Relaxed structures: Y3AgZn2

Films of Y3AgZn2 with (110) faces were cut to different thicknesses. Each has the bulk's composition, and bare surfaces. The in-plane lattice was held at the bulk's, and all atoms relaxed.

Y3AgZn2 (P4/mmm), relaxed in r2SCAN+D3(BJ):
{"group": "P4/mmm", "cell": {"a": 3.557, "c": 10.686}, "sites": [["Ag", "1d", 0.5, 0.5, 0.5], ["Y", "1a", 0, 0, 0], ["Y", "2g", 0, 0, 0.3275], ["Zn", "2h", 0.5, 0.5, 0.1615]]}

The (110) surface of Y3AgZn2 (P4/mmm), 5.0 Å film, relaxed in r2SCAN:
12
Lattice="10.7624 0 0 0 5.0641 0 0 0 15.5052" pbc="T T F"
Y 0 2.532 6.224
Y 3.462 2.532 6.481
Y 7.3 2.532 6.481
Zn 1.601 0 6.727
Zn 9.162 0 6.727
Ag 5.381 0 6.82
Ag 5.381 2.532 8.685
Zn 1.601 2.532 8.778
Zn 9.162 2.532 8.778
Y 3.462 0 9.024
Y 7.3 0 9.024
Y 0 0 9.282

The (110) surface of Y3AgZn2 (P4/mmm), 5.0 Å film, relaxed in PBEsol:
12
Lattice="10.5958 0 0 0 5.0077 0 0 0 15.5052" pbc="T T F"
Y 0 2.504 6.204
Y 3.404 2.504 6.491
Y 7.191 2.504 6.491
Zn 1.55 0 6.761
Ag 5.298 0 6.831
Zn 9.045 0 6.761
Zn 1.55 2.504 8.744
Ag 5.298 2.504 8.674
Zn 9.045 2.504 8.744
Y 3.404 0 9.014
Y 7.191 0 9.014
Y 0 0 9.302

The (110) surface of Y3AgZn2 (P4/mmm), 5.0 Å film, relaxed in r2SCAN+D3(BJ):
12
Lattice="10.6861 0 0 0 5.0304 0 0 0 15.5052" pbc="T T F"
Y 0 2.515 6.194
Y 3.444 2.515 6.466
Y 7.242 2.515 6.466
Zn 1.579 0 6.743
Zn 9.107 0 6.743
Ag 5.343 0 6.816
Ag 5.343 2.515 8.689
Zn 1.579 2.515 8.762
Zn 9.107 2.515 8.762
Y 3.444 0 9.039
Y 7.242 0 9.039
Y 0 0 9.311

The (110) surface of Y3AgZn2 (P4/mmm), 7.5 Å film, relaxed in r2SCAN:
18
Lattice="10.7624 0 0 0 5.0641 0 0 0 18.0103" pbc="T T F"
Y 0 2.532 6.502
Y 3.528 2.532 6.475
Y 7.235 2.532 6.475
Zn 1.734 0 6.561
Zn 9.028 0 6.561
Ag 5.381 0 6.682
Y 0 0 9.005
Y 3.524 0 9.005
Y 7.238 0 9.005
Zn 1.761 2.532 9.005
Ag 5.381 2.532 9.005
Zn 9.001 2.532 9.005
Ag 5.381 0 11.328
Zn 1.734 0 11.449
Zn 9.028 0 11.449
Y 0 2.532 11.508
Y 3.528 2.532 11.535
Y 7.235 2.532 11.535

The (110) surface of Y3AgZn2 (P4/mmm), 7.5 Å film, relaxed in PBEsol:
18
Lattice="10.5958 0 0 0 5.0077 0 0 0 18.0103" pbc="T T F"
Y 0 2.504 6.544
Y 3.478 2.504 6.507
Y 7.117 2.504 6.507
Zn 1.712 0 6.591
Zn 8.884 0 6.591
Ag 5.298 0 6.701
Y 0 0 9.005
Y 3.466 0 9.005
Y 7.13 0 9.005
Zn 1.735 2.504 9.005
Ag 5.298 2.504 9.005
Zn 8.861 2.504 9.005
Ag 5.298 0 11.31
Zn 1.712 0 11.42
Zn 8.884 0 11.42
Y 0 2.504 11.467
Y 3.478 2.504 11.503
Y 7.117 2.504 11.503

The (110) surface of Y3AgZn2 (P4/mmm), 7.5 Å film, relaxed in r2SCAN+D3(BJ):
18
Lattice="10.6861 0 0 0 5.0304 0 0 0 18.0103" pbc="T T F"
Y 0 2.515 6.495
Y 3.505 2.515 6.461
Y 7.181 2.515 6.461
Zn 1.724 0 6.565
Zn 8.962 0 6.565
Ag 5.343 0 6.679
Y 0 0 9.005
Y 3.502 0 9.005
Y 7.184 0 9.005
Zn 1.751 2.515 9.005
Ag 5.343 2.515 9.005
Zn 8.935 2.515 9.005
Ag 5.343 0 11.331
Zn 1.724 0 11.445
Zn 8.962 0 11.445
Y 0 2.515 11.515
Y 3.505 2.515 11.549
Y 7.181 2.515 11.549

The (110) surface of Y3AgZn2 (P4/mmm), 10.0 Å film, relaxed in r2SCAN:
24
Lattice="10.7624 0 0 0 5.0641 0 0 0 20.5155" pbc="T T F"
Y 3.544 2.532 6.44
Y 7.219 2.532 6.44
Y 0 2.532 6.507
Zn 1.74 0 6.592
Zn 9.022 0 6.592
Ag 5.381 0 6.671
Ag 5.381 2.532 8.845
Zn 1.763 2.532 8.935
Zn 9 2.532 8.935
Y 3.528 0 9.017
Y 7.235 0 9.017
Y 0 0 9.087
Y 0 2.532 11.428
Y 3.528 2.532 11.498
Y 7.235 2.532 11.498
Zn 1.763 0 11.581
Zn 9 0 11.581
Ag 5.381 0 11.67
Ag 5.381 2.532 13.845
Zn 1.74 2.532 13.924
Zn 9.022 2.532 13.924
Y 0 0 14.009
Y 3.544 0 14.075
Y 7.219 0 14.075

The (110) surface of Y3AgZn2 (P4/mmm), 10.0 Å film, relaxed in PBEsol:
24
Lattice="10.5958 0 0 0 5.0077 0 0 0 20.5155" pbc="T T F"
Y 0 2.504 6.535
Y 3.491 2.504 6.48
Y 7.105 2.504 6.48
Zn 1.716 0 6.645
Zn 8.88 0 6.645
Ag 5.298 0 6.719
Zn 1.731 2.504 8.934
Ag 5.298 2.504 8.853
Zn 8.865 2.504 8.934
Y 3.468 0 9.041
Y 7.128 0 9.041
Y 0 0 9.108
Y 0 2.504 11.408
Y 3.468 2.504 11.474
Y 7.128 2.504 11.474
Zn 1.731 0 11.582
Zn 8.865 0 11.582
Ag 5.298 0 11.662
Ag 5.298 2.504 13.797
Zn 1.716 2.504 13.87
Zn 8.88 2.504 13.87
Y 0 0 13.98
Y 3.491 0 14.036
Y 7.105 0 14.036

The (110) surface of Y3AgZn2 (P4/mmm), 10.0 Å film, relaxed in r2SCAN+D3(BJ):
24
Lattice="10.6861 0 0 0 5.0304 0 0 0 20.5155" pbc="T T F"
Y 3.52 2.515 6.431
Y 7.166 2.515 6.431
Y 0 2.515 6.495
Zn 1.725 0 6.609
Zn 8.961 0 6.609
Ag 5.343 0 6.68
Zn 1.749 2.515 8.924
Ag 5.343 2.515 8.851
Zn 8.937 2.515 8.924
Y 3.502 0 9.028
Y 7.185 0 9.028
Y 0 0 9.1
Y 0 2.515 11.415
Y 3.502 2.515 11.487
Y 7.185 2.515 11.487
Zn 1.749 0 11.591
Zn 8.937 0 11.591
Ag 5.343 0 11.665
Ag 5.343 2.515 13.835
Zn 1.725 2.515 13.907
Zn 8.961 2.515 13.907
Y 0 0 14.02
Y 3.52 0 14.084
Y 7.166 0 14.084
